Relaxed structures: La2Pt2SbP

In La2Pt2SbP, every Pt atom was replaced by Cu, Ag or Au. Each began in the structure of La2Pt2SbP, and the atoms and the lattice relaxed within its symmetry.

La2Pt2SbP (P3m1), relaxed in AM05 (VASP):
{"group": "P3m1", "cell": {"a": 4.374, "c": 8.211}, "sites": [["La", "1b", "1/3", "2/3", 0.4691], ["La", "1b", "1/3", "2/3", 0.9998], ["P", "1a", 0, 0, 0.2346], ["Pt", "1a", 0, 0, 0.7074], ["Pt", "1c", "2/3", "1/3", 0.2252], ["Sb", "1c", "2/3", "1/3", 0.7474]]}

La2Cu2SbP (P-6m2), relaxed in PBEsol (our DFT code):
{"group": "P-6m2", "cell": {"a": 4.197, "c": 8.522}, "sites": [["Cu", "1c", "1/3", "2/3", 0], ["Cu", "1f", "2/3", "1/3", 0.5], ["La", "2g", 0, 0, 0.2365], ["P", "1e", "2/3", "1/3", 0], ["Sb", "1d", "1/3", "2/3", 0.5]]}

La2Cu2SbP (P-6m2), relaxed in AM05 (VASP):
{"group": "P-6m2", "cell": {"a": 4.201, "c": 8.514}, "sites": [["Cu", "1c", "1/3", "2/3", 0], ["Cu", "1f", "2/3", "1/3", 0.5], ["La", "2g", 0, 0, 0.2364], ["P", "1e", "2/3", "1/3", 0], ["Sb", "1d", "1/3", "2/3", 0.5]]}

La2Ag2SbP (P-6m2), relaxed in PBEsol (our DFT code):
{"group": "P-6m2", "cell": {"a": 4.488, "c": 8.19}, "sites": [["Ag", "1c", "1/3", "2/3", 0], ["Ag", "1f", "2/3", "1/3", 0.5], ["La", "2g", 0, 0, 0.2371], ["P", "1e", "2/3", "1/3", 0], ["Sb", "1d", "1/3", "2/3", 0.5]]}

La2Ag2SbP (P-6m2), relaxed in AM05 (VASP):
{"group": "P-6m2", "cell": {"a": 4.489, "c": 8.171}, "sites": [["Ag", "1c", "1/3", "2/3", 0], ["Ag", "1f", "2/3", "1/3", 0.5], ["La", "2g", 0, 0, 0.2371], ["P", "1e", "2/3", "1/3", 0], ["Sb", "1d", "1/3", "2/3", 0.5]]}

La2Au2SbP (P3m1), relaxed in PBEsol (our DFT code):
{"group": "P3m1", "cell": {"a": 4.396, "c": 8.589}, "sites": [["Au", "1a", 0, 0, 0.6784], ["Au", "1c", "2/3", "1/3", 0.236], ["La", "1b", "1/3", "2/3", 0.0013], ["La", "1b", "1/3", "2/3", 0.4762], ["P", "1a", 0, 0, 0.2202], ["Sb", "1c", "2/3", "1/3", 0.7714]]}

La2Au2SbP (P3m1), relaxed in AM05 (VASP):
{"group": "P3m1", "cell": {"a": 4.392, "c": 8.576}, "sites": [["Au", "1a", 0, 0, 0.6796], ["Au", "1c", "2/3", "1/3", 0.2352], ["La", "1b", "1/3", "2/3", 0.0012], ["La", "1b", "1/3", "2/3", 0.4763], ["P", "1a", 0, 0, 0.221], ["Sb", "1c", "2/3", "1/3", 0.7701]]}

La2Cu2SbP (P-6m2), held on the lattice of La2Pt2SbP, relaxed in r2SCAN (our DFT code):
{"group": "P-6m2", "cell": {"a": 4.413, "c": 8.375}, "sites": [["Cu", "1c", "1/3", "2/3", 0], ["Cu", "1f", "2/3", "1/3", 0.5], ["La", "2g", 0, 0, 0.2363], ["P", "1e", "2/3", "1/3", 0], ["Sb", "1d", "1/3", "2/3", 0.5]]}

La2Cu2SbP (P-6m2), held on the lattice of La2Pt2SbP, relaxed in PBEsol (our DFT code):
{"group": "P-6m2", "cell": {"a": 4.379, "c": 8.216}, "sites": [["Cu", "1c", "1/3", "2/3", 0], ["Cu", "1f", "2/3", "1/3", 0.5], ["La", "2g", 0, 0, 0.236], ["P", "1e", "2/3", "1/3", 0], ["Sb", "1d", "1/3", "2/3", 0.5]]}

La2Cu2SbP (P-6m2), held on the lattice of La2Pt2SbP, relaxed in AM05 (VASP):
{"group": "P-6m2", "cell": {"a": 4.374, "c": 8.211}, "sites": [["Cu", "1c", "1/3", "2/3", 0], ["Cu", "1f", "2/3", "1/3", 0.5], ["La", "2g", 0, 0, 0.236], ["P", "1e", "2/3", "1/3", 0], ["Sb", "1d", "1/3", "2/3", 0.5]]}
